Relaxed structures: Ta2WSi2

Films of Ta2WSi2 were cut with (100) or (101) faces. Each has the bulk's composition, and bare surfaces. Indices refer to the conventional cell of the ordered crystal (P4/mbm). The in-plane lattice was held at the bulk's, and all atoms relaxed.

The (100) surface of Ta2WSi2 (P4/mbm), 13.1 Å film, relaxed in r2SCAN:
20
Lattice="6.545 0 0 0 3.5364 0 0 0 24.995" pbc="T T F"
Si 2.43 1.768 6.597
Ta 4.603 0 6.718
W 6.53 1.768 7.587
Si 4.06 1.768 8.44
Ta 2.133 0 8.688
Ta 5.405 0 9.753
Si 0.82 1.768 10.001
W 3.245 1.768 10.852
Si 5.675 1.768 11.714
Ta 1.098 0 11.967
Ta 4.371 0 13.028
Si 2.402 1.768 13.281
W 6.518 1.768 14.143
Si 4.092 1.768 14.994
Ta 2.132 0 15.242
Ta 5.405 0 16.307
Si 0.787 1.768 16.555
W 3.257 1.768 17.408
Ta 1.33 0 18.277
Si 5.702 1.768 18.398

The (100) surface of Ta2WSi2 (P4/mbm), 13.1 Å film, relaxed in PBEsol:
20
Lattice="6.5313 0 0 0 3.5179 0 0 0 24.995" pbc="T T F"
Si 2.421 1.759 6.601
Ta 4.599 0 6.731
W 6.517 1.759 7.601
Si 4.048 1.759 8.451
Ta 2.124 0 8.692
Ta 5.395 0 9.755
Si 0.823 1.759 10.007
W 3.24 1.759 10.854
Si 5.662 1.759 11.716
Ta 1.095 0 11.969
Ta 4.36 0 13.026
Si 2.396 1.759 13.279
W 6.506 1.759 14.141
Si 4.088 1.759 14.988
Ta 2.129 0 15.24
Ta 5.389 0 16.303
Si 0.782 1.759 16.544
W 3.251 1.759 17.394
Ta 1.333 0 18.264
Si 5.686 1.759 18.394

The (101) surface of Ta2WSi2 (P4/mbm), 12.4 Å film, relaxed in r2SCAN:
40
Lattice="6.545 0 0 0 7.4393 0 0 0 24.8825" pbc="T T F"
Si 2.277 5.876 6.513
Ta 5.275 2.106 6.787
Si 4.066 7.305 7.121
W 6.49 6.531 7.326
Si 1.041 1.305 7.659
Ta 1.038 3.926 7.667
Ta 4.377 4.753 7.993
W 3.313 1.986 8.624
Si 5.762 2.785 9.068
Ta 2.129 6.822 9.068
Ta 5.475 0.259 9.535
Si 2.46 4.193 9.718
W 0.028 4.939 10.079
Si 4.138 5.705 10.471
Ta 1.151 2.173 10.661
Ta 4.401 3.147 11.161
Si 0.853 7.07 11.247
W 3.289 0.39 11.644
Si 5.71 1.115 12.057
Ta 2.178 5.093 12.196
Ta 5.45 5.977 12.687
Si 2.437 2.516 12.826
W 0.017 3.241 13.238
Si 4.125 4 13.636
Ta 1.129 0.483 13.721
Ta 4.424 1.458 14.222
Si 0.865 5.365 14.411
W 3.301 6.131 14.804
Si 5.732 6.877 15.164
Ta 2.202 3.372 15.348
Si 2.49 0.846 15.815
Ta 5.402 4.248 15.814
W 0.041 1.644 16.259
Ta 1.104 6.317 16.89
Si 4.314 2.326 17.224
Ta 4.311 7.144 17.216
W 3.217 4.539 17.556
Si 0.793 3.765 17.761
Ta 2.002 1.525 18.095
Si 5.549 5.194 18.37

The (101) surface of Ta2WSi2 (P4/mbm), 12.4 Å film, relaxed in PBEsol:
40
Lattice="6.5313 0 0 0 7.4184 0 0 0 24.8825" pbc="T T F"
Si 2.271 5.837 6.545
Ta 5.264 2.09 6.813
Si 4.057 7.276 7.171
W 6.475 6.485 7.355
Si 1.049 1.278 7.657
Ta 1.029 3.895 7.688
Ta 4.365 4.72 8.012
W 3.304 1.967 8.647
Si 5.749 2.765 9.09
Ta 2.125 6.794 9.087
Ta 5.466 0.25 9.55
Si 2.451 4.171 9.729
W 0.029 4.919 10.09
Si 4.131 5.683 10.478
Ta 1.152 2.155 10.668
Ta 4.389 3.136 11.17
Si 0.853 7.043 11.254
W 3.284 0.383 11.65
Si 5.695 1.114 12.058
Ta 2.174 5.077 12.198
Ta 5.44 5.962 12.684
Si 2.429 2.506 12.825
W 0.018 3.238 13.232
Si 4.119 3.997 13.629
Ta 1.123 0.485 13.712
Ta 4.418 1.466 14.215
Si 0.866 5.356 14.404
W 3.294 6.121 14.792
Si 5.716 6.869 15.154
Ta 2.201 3.371 15.333
Si 2.484 0.856 15.793
Ta 5.391 4.245 15.795
W 0.038 1.654 16.236
Ta 1.1 6.319 16.871
Si 4.315 2.343 17.225
Ta 4.295 7.144 17.194
W 3.209 4.554 17.528
Si 0.791 3.763 17.711
Ta 1.998 1.531 18.069
Si 5.537 5.202 18.338
